CuSnGe2O6 (R3)

CuSnGe2O6 was derived from MgSnGe2O6 (R3; itself made from MgTiO3 by substitution) by replacing Mg by Cu.

We optimised the atoms and lattice with plane-wave r2SCAN+rVV10 in our DFT code, keeping the symmetry. We then ran the hybrid HSE06 (our DFT code) on the result. For comparison we relaxed it with rVV10 (our DFT code).

Computing times, on virtual CPUs of a shared AMD EPYC server
Method | k-points | One run
r2SCAN+rVV10 (our DFT code) | 7×7×7 | 85 s on 1 CPU
rVV10 (our DFT code) | 7×7×7 | 54 s on 1 CPU
r2SCAN (our DFT code) | 7×7×7 | 55 s on 1 CPU
HSE06 (our DFT code) | 7×7×7 | 80 s on 6 CPUs
RPA@r2SCAN (VASP) | n/a | not given
One run is the wall time to compute the 10-atom cell from scratch, at fixed geometry with those k-points, plus any analysis of its bands, orbitals and charges, which differs between methods. The RPA's time for a cell covers about twenty starts of its program, on the primitive cell and several k-meshes, which count as one run.

An atom moved by 0.9 Å as the cell relaxed, so its bonds may not be those that it was built with. A machine-learned potential finds that this structure, once disturbed, distorts and gains at least 20 meV per atom. HSE06 tends to make a metal's bands too wide and its moments too large, so a GGA is often nearer to measurement. The density of states is a broadened average over interpolated bands, and can be 20% or more from the value at the Fermi level itself.

Property | r2SCAN+rVV10 | HSE06 | rVV10
Formation energy (eV/atom) | −1.456 | n/a | −1.389
Volume per atom (Å³) | 11.26 | n/a | 12.09
Bulk modulus (GPa) | n/a | n/a | 89
Density of states at E_F (states/eV per atom) | 0.26 | 0.19 | 0.55
Shear modulus (GPa) | n/a | n/a | 36
Highest phonon at Γ (cm⁻¹) | 642 | n/a | 576

It has no band gap in r2SCAN+rVV10. It has none in HSE06 either.

At 0 K, r2SCAN+rVV10 finds no imaginary vibration at the zone centre. The RPA's numerical error is about 5 meV per atom in a crystal with a clear gap and 15 in one without, or at times three times that, so it doesn't resolve smaller differences. In RPA@r2SCAN (VASP), at the r2SCAN+rVV10 geometry, this crystal's formation energy from the elements is −1.431 eV/atom.

The crystal is trigonal (R3). Its primitive cell in extended XYZ format, in Å:
10
Lattice="2.5178 1.4537 5.1279 -2.5178 1.4537 5.1279 0 -2.9073 5.1279" pbc="T T T"
O 0.931 -1.689 8.819
O 0.997 1.651 8.819
O -1.928 0.038 8.819
O -0.906 1.612 6.707
O 1.849 -0.022 6.707
O -0.943 -1.59 6.707
Cu 0 0 9.233
Ge 0 0 12.957
Ge 0 0 2.541
Sn 0 0 5.61